Relaxed structures: C4Cl3CoO4Sn

In C4Cl3CoO4Sn, every Sn atom was replaced by Si or Pb. Each began in the structure of C4Cl3CoO4Sn, and the atoms and the lattice relaxed within its symmetry.

C4Cl3CoO4Sn (R3), relaxed in HSE06+D3 (VASP):
{"group": "R3", "cell": {"a": 10.123, "c": 9.257}, "sites": [["C", "3a", 0, 0, 0.4593], ["C", "9b", 0.0469, 0.1945, 0.2523], ["Cl", "9b", 0.1299, 0.6773, 0.5595], ["Co", "3a", 0, 0, 0.2677], ["O", "3a", 0, 0, 0.5819], ["O", "9b", 0.0141, 0.425, 0.9121], ["Sn", "3a", 0, 0, 0.9982]]}

C4Cl3CoO4Sn (R3), relaxed in rVV10 (our DFT code):
{"group": "R3", "cell": {"a": 9.889, "c": 9.08}, "sites": [["C", "3a", 0, 0, 0.4698], ["C", "9b", 0.0463, 0.2011, 0.2546], ["Cl", "9b", 0.118, 0.6729, 0.549], ["Co", "3a", 0, 0, 0.2718], ["O", "3a", 0, 0, 0.5958], ["O", "9b", 0.0042, 0.4136, 0.9131], ["Sn", "3a", 0, 0, 0.9913]]}

C4Cl3CoO4Sn (R3), relaxed in r2SCAN+D3(BJ) (our DFT code):
{"group": "R3", "cell": {"a": 9.921, "c": 9.066}, "sites": [["C", "3a", 0, 0, 0.4659], ["C", "9b", 0.0476, 0.1977, 0.253], ["Cl", "9b", 0.1223, 0.6731, 0.5552], ["Co", "3a", 0, 0, 0.2706], ["O", "3a", 0, 0, 0.5909], ["O", "9b", 0.0087, 0.4206, 0.9105], ["Sn", "3a", 0, 0, 0.9952]]}

C4Cl3CoO4Sn (R3), relaxed in LDA+U (SIESTA):
{"group": "R3", "cell": {"a": 9.503, "c": 8.667}, "sites": [["C", "3a", 0, 0, 0.4787], ["C", "9b", 0.0465, 0.204, 0.2548], ["Cl", "9b", 0.1107, 0.6723, 0.5464], ["Co", "3a", 0, 0, 0.2762], ["O", "3a", 0, 0, 0.6125], ["O", "9b", 0.079, 0.3387, 0.2388], ["Sn", "3a", 0, 0, 0.9913]]}

C4Cl3CoO4Si (R3), relaxed in HSE06+D3 (VASP):
{"group": "R3", "cell": {"a": 10.008, "c": 8.969}, "sites": [["C", "3a", 0, 0, 0.4583], ["C", "9b", 0.048, 0.1955, 0.2413], ["Cl", "9b", 0.1577, 0.6906, 0.5839], ["Co", "3a", 0, 0, 0.259], ["O", "3a", 0, 0, 0.5849], ["O", "9b", 0.0113, 0.4252, 0.8983], ["Si", "3a", 0, 0, 0.0062]]}

C4Cl3CoO4Si (R3), relaxed in rVV10 (our DFT code):
{"group": "R3", "cell": {"a": 9.783, "c": 8.808}, "sites": [["C", "3a", 0, 0, 0.4678], ["C", "9b", 0.0474, 0.2021, 0.243], ["Cl", "9b", 0.1461, 0.6838, 0.5755], ["Co", "3a", 0, 0, 0.2617], ["O", "3a", 0, 0, 0.5977], ["O", "9b", 0.0012, 0.4139, 0.899], ["Si", "3a", 0, 0, 0.9995]]}

C4Cl3CoO4Si (R3), relaxed in LDA+U (SIESTA):
{"group": "R3", "cell": {"a": 9.38, "c": 8.485}, "sites": [["C", "3a", 0, 0, 0.475], ["C", "9b", 0.0465, 0.205, 0.2423], ["Cl", "9b", 0.1387, 0.684, 0.5756], ["Co", "3a", 0, 0, 0.2665], ["O", "3a", 0, 0, 0.6117], ["O", "9b", 0.0806, 0.3415, 0.2233], ["Si", "3a", 0, 0, 0.002]]}

C4Cl3CoO4Pb (R3), relaxed in rVV10 (our DFT code):
{"group": "R3", "cell": {"a": 9.88, "c": 9.223}, "sites": [["C", "3a", 0, 0, 0.4693], ["C", "9b", 0.0456, 0.2024, 0.2614], ["Cl", "9b", 0.0028, 0.7756, 0.8677], ["Co", "3a", 0, 0, 0.2756], ["O", "3a", 0, 0, 0.5932], ["O", "9b", 0.0033, 0.4105, 0.9213], ["Pb", "3a", 0, 0, 0.9893]]}

C4Cl3CoO4Pb (R3), relaxed in LDA+U (SIESTA):
{"group": "R3", "cell": {"a": 9.496, "c": 8.802}, "sites": [["C", "3a", 0, 0, 0.4775], ["C", "9b", 0.0461, 0.2056, 0.2623], ["Cl", "9b", 0.006, 0.7712, 0.8633], ["Co", "3a", 0, 0, 0.2788], ["O", "3a", 0, 0, 0.6091], ["O", "9b", 0.0777, 0.3402, 0.249], ["Pb", "3a", 0, 0, 0.9895]]}

C4Cl3CoO4Pb (R3), held on the lattice of C4Cl3CoO4Sn, relaxed in HSE06+D3 (VASP):
{"group": "R3", "cell": {"a": 10.122, "c": 9.261}, "sites": [["C", "3a", 0, 0, 0.462], ["C", "9b", 0.0474, 0.1965, 0.2596], ["Cl", "9b", 0.003, 0.7866, 0.8758], ["Co", "3a", 0, 0, 0.2713], ["O", "3a", 0, 0, 0.5843], ["O", "9b", 0.0126, 0.423, 0.9203], ["Pb", "3a", 0, 0, 0.9942]]}

C4Cl3CoO4Pb (R3), held on the lattice of C4Cl3CoO4Sn, relaxed in rVV10 (our DFT code):
{"group": "R3", "cell": {"a": 9.889, "c": 9.08}, "sites": [["C", "3a", 0, 0, 0.473], ["C", "9b", 0.0453, 0.2021, 0.2618], ["Cl", "9b", 0.0048, 0.7761, 0.8651], ["Co", "3a", 0, 0, 0.2765], ["O", "3a", 0, 0, 0.5989], ["O", "9b", 0.0039, 0.4106, 0.9211], ["Pb", "3a", 0, 0, 0.9867]]}

C4Cl3CoO4Pb (R3), held on the lattice of C4Cl3CoO4Sn, relaxed in r2SCAN+D3(BJ) (our DFT code):
{"group": "R3", "cell": {"a": 9.921, "c": 9.066}, "sites": [["C", "3a", 0, 0, 0.4685], ["C", "9b", 0.0481, 0.1994, 0.2605], ["Cl", "9b", 0.0075, 0.7829, 0.8705], ["Co", "3a", 0, 0, 0.2745], ["O", "3a", 0, 0, 0.5934], ["O", "9b", 0.0074, 0.4189, 0.9195], ["Pb", "3a", 0, 0, 0.9909]]}

C4Cl3CoO4Pb (R3), held on the lattice of C4Cl3CoO4Sn, relaxed in LDA+U (SIESTA):
{"group": "R3", "cell": {"a": 9.5, "c": 8.671}, "sites": [["C", "3a", 0, 0, 0.4812], ["C", "9b", 0.0464, 0.2055, 0.2626], ["Cl", "9b", 0.0082, 0.7715, 0.8613], ["Co", "3a", 0, 0, 0.2798], ["O", "3a", 0, 0, 0.6148], ["O", "9b", 0.0777, 0.3399, 0.2482], ["Pb", "3a", 0, 0, 0.9869]]}
